Relaxed structures: Sr3ScRhO6

In Sr3ScRhO6, one Sr atom in 12 was replaced by Ag or Ba. All runs used one cell of 44 atoms, in which the atoms and the lattice relaxed.

Ag substituting for Sr in Sr3ScRhO6 (R-3c), 1 in 12, spin-polarized, relaxed in r2SCAN:
{"group": "C2", "cell": {"a": 15.685, "b": 9.666, "c": 9.252, "beta": 121.76}, "sites": [["Ag", "2a", 0, 0.2573, 0], ["O", "4c", 0.019, 0.1908, 0.732], ["O", "4c", 0.0204, 0.691, 0.2377], ["O", "4c", 0.076, 0.9611, 0.4541], ["O", "4c", 0.0775, 0.4647, 0.957], ["O", "4c", 0.1085, 0.5292, 0.6633], ["O", "4c", 0.1104, 0.0245, 0.1703], ["O", "4c", 0.1421, 0.7226, 0.0851], ["O", "4c", 0.1428, 0.2201, 0.5888], ["O", "4c", 0.1743, 0.7894, 0.795], ["O", "4c", 0.1792, 0.2867, 0.3075], ["O", "4c", 0.2284, 0.5575, 0.5096], ["O", "4c", 0.2294, 0.06, 0.0122], ["Rh", "4c", 0.1252, 0.6264, 0.8746], ["Rh", "4c", 0.1264, 0.124, 0.3783], ["Sc", "2a", 0, 0.6241, 0], ["Sc", "2b", 0, 0.1237, 0.5], ["Sc", "4c", 0.2491, 0.1258, 0.2504], ["Sr", "2b", 0, 0.7547, 0.5], ["Sr", "4c", 0.0643, 0.4371, 0.3744], ["Sr", "4c", 0.0644, 0.9477, 0.8837], ["Sr", "4c", 0.1823, 0.309, 0.8723], ["Sr", "4c", 0.1846, 0.8089, 0.3675], ["Sr", "4c", 0.249, 0.4934, 0.2492]]}

Ag substituting for Sr in Sr3ScRhO6 (R-3c), 1 in 12, spin-polarized, relaxed in PBEsol:
{"group": "C2", "cell": {"a": 15.575, "b": 9.59, "c": 9.187, "beta": 121.8}, "sites": [["Ag", "2a", 0, 0.2572, 0], ["O", "4c", 0.0188, 0.1913, 0.7327], ["O", "4c", 0.0205, 0.6914, 0.2383], ["O", "4c", 0.0761, 0.9604, 0.4539], ["O", "4c", 0.0776, 0.464, 0.9572], ["O", "4c", 0.1081, 0.5291, 0.6629], ["O", "4c", 0.1097, 0.0245, 0.1698], ["O", "4c", 0.1425, 0.7228, 0.0854], ["O", "4c", 0.1433, 0.2202, 0.5897], ["O", "4c", 0.1743, 0.79, 0.7955], ["O", "4c", 0.1791, 0.2874, 0.308], ["O", "4c", 0.2284, 0.5571, 0.5091], ["O", "4c", 0.2293, 0.0595, 0.0117], ["Rh", "4c", 0.1252, 0.6264, 0.8745], ["Rh", "4c", 0.1265, 0.1239, 0.3787], ["Sc", "2a", 0, 0.6242, 0], ["Sc", "2b", 0, 0.1236, 0.5], ["Sc", "4c", 0.2488, 0.126, 0.2501], ["Sr", "2b", 0, 0.7551, 0.5], ["Sr", "4c", 0.0645, 0.4373, 0.3747], ["Sr", "4c", 0.0646, 0.9481, 0.884], ["Sr", "4c", 0.182, 0.3088, 0.872], ["Sr", "4c", 0.1843, 0.8087, 0.367], ["Sr", "4c", 0.249, 0.4931, 0.2492]]}

Ba substituting for Sr in Sr3ScRhO6 (R-3c), 1 in 12, relaxed in r2SCAN:
{"group": "C2", "cell": {"a": 15.745, "b": 9.727, "c": 9.296, "beta": 121.89}, "sites": [["Ba", "2a", 0, 0.2529, 0], ["O", "4c", 0.0203, 0.191, 0.732], ["O", "4c", 0.0207, 0.6917, 0.2377], ["O", "4c", 0.076, 0.9615, 0.4554], ["O", "4c", 0.0774, 0.4661, 0.9548], ["O", "4c", 0.1078, 0.5292, 0.6627], ["O", "4c", 0.1115, 0.0226, 0.1693], ["O", "4c", 0.1418, 0.723, 0.0856], ["O", "4c", 0.143, 0.221, 0.5882], ["O", "4c", 0.1744, 0.7893, 0.7949], ["O", "4c", 0.1793, 0.2867, 0.3042], ["O", "4c", 0.228, 0.5578, 0.5093], ["O", "4c", 0.2282, 0.0613, 0.0123], ["Rh", "4c", 0.1255, 0.6269, 0.8749], ["Rh", "4c", 0.1264, 0.1237, 0.3782], ["Sc", "2a", 0, 0.6273, 0], ["Sc", "2b", 0, 0.124, 0.5], ["Sc", "4c", 0.2487, 0.6245, 0.7473], ["Sr", "2b", 0, 0.7564, 0.5], ["Sr", "4c", 0.0655, 0.4404, 0.3821], ["Sr", "4c", 0.0656, 0.9396, 0.8803], ["Sr", "4c", 0.1845, 0.8092, 0.3691], ["Sr", "4c", 0.1853, 0.3101, 0.8684], ["Sr", "4c", 0.2496, 0.9942, 0.7495]]}

Ba substituting for Sr in Sr3ScRhO6 (R-3c), 1 in 12, relaxed in PBEsol:
{"group": "C2", "cell": {"a": 15.644, "b": 9.647, "c": 9.227, "beta": 121.99}, "sites": [["Ba", "2a", 0, 0.2534, 0], ["O", "4c", 0.0204, 0.1914, 0.7328], ["O", "4c", 0.0207, 0.6921, 0.2383], ["O", "4c", 0.0759, 0.9611, 0.4547], ["O", "4c", 0.0773, 0.4654, 0.9541], ["O", "4c", 0.1073, 0.5292, 0.6623], ["O", "4c", 0.111, 0.0226, 0.1686], ["O", "4c", 0.1423, 0.7229, 0.0862], ["O", "4c", 0.1433, 0.2211, 0.5883], ["O", "4c", 0.1744, 0.7897, 0.7953], ["O", "4c", 0.1792, 0.2872, 0.3044], ["O", "4c", 0.2281, 0.5574, 0.5091], ["O", "4c", 0.2282, 0.0608, 0.0117], ["Rh", "4c", 0.1255, 0.6269, 0.8749], ["Rh", "4c", 0.1263, 0.1239, 0.3778], ["Sc", "2a", 0, 0.6272, 0], ["Sc", "2b", 0, 0.124, 0.5], ["Sc", "4c", 0.2488, 0.6246, 0.7475], ["Sr", "2b", 0, 0.7568, 0.5], ["Sr", "4c", 0.0657, 0.4406, 0.3825], ["Sr", "4c", 0.0658, 0.9398, 0.8808], ["Sr", "4c", 0.1843, 0.809, 0.3687], ["Sr", "4c", 0.185, 0.3099, 0.868], ["Sr", "4c", 0.2496, 0.9938, 0.7494]]}
